Monoclinic Cd3Bi2S2Cl8 from first principles

Cd3Bi2S2Cl8 was built from Hg3Bi2S2Cl8 (C2/m) by replacing Hg by Cd.

PBE+D3(BJ): plane-wave DFT (GPAW), gave the structure
HSE06@PBE: hybrid DFT (GPAW), at the PBE+D3(BJ) geometry
PET-OMAD-S+D3(BJ): machine-learned potential, relaxed for itself

Computing times, on virtual CPUs of a shared server
Method | k-points | One run
PBE+D3(BJ) (GPAW) | 4×4×3 | 4.8 min on 8 CPUs
r2SCAN+rVV10 (VASP) | 4×4×3 | not given
HSE06@PBE (GPAW) | 3×3×2 | 6.8 min on 6 CPUs
PET-OMAD-S+D3(BJ) | n/a | under 1 s on 1 CPU
One run is the wall time to compute the 15-atom cell from scratch, at fixed geometry with those k-points, plus any analysis of its bands, orbitals and charges, which differs between methods.

The HSE06@PBE k-mesh misses a band edge, which was reached by a step of 0.09 eV along the PBE+D3(BJ) bands. Spin-orbit coupling is left out of the properties listed below, though the crystal holds Bi. The formation energy's elemental references include the S8 molecule.

The crystal is monoclinic (C2/m). Its primitive cell in POSCAR format:
Cd3Bi2S2Cl8
1.0
6.4842 -3.7742 -0.1061
6.4842 3.7742 -0.1061
-4.281 0 8.0413
S Cl Cd Bi
2 8 3 2
Direct
0.6187 0.6187 0.8619
0.3813 0.3813 0.1381
0.7645 0.2355 0.5
0.2355 0.7645 0.5
0.4596 0.9194 0.28
0.9194 0.4596 0.28
0.5404 0.0806 0.72
0.0806 0.5404 0.72
0.9404 0.9404 0.1336
0.0596 0.0596 0.8664
0.5 0 0
0 0.5 0
0.5 0.5 0
0.1296 0.1296 0.4307
0.8704 0.8704 0.5693

At 0 K, local-orbital LDA in the program SIESTA finds no imaginary vibration at the zone centre.

Band gap (eV): PBE+D3(BJ) gives 2.71, HSE06@PBE gives 3.74
Formation energy (eV/atom): PBE+D3(BJ) gives −0.990, PET-OMAD-S+D3(BJ) gives −0.966
Volume per atom (Å³): PBE+D3(BJ) gives 26.01, PET-OMAD-S+D3(BJ) gives 24.56
Bulk modulus (GPa): PET-OMAD-S+D3(BJ) gives 36

In PBE+D3(BJ) the gap is indirect; the valence edge is mainly S p and Cl p; the conduction edge is mainly Bi p.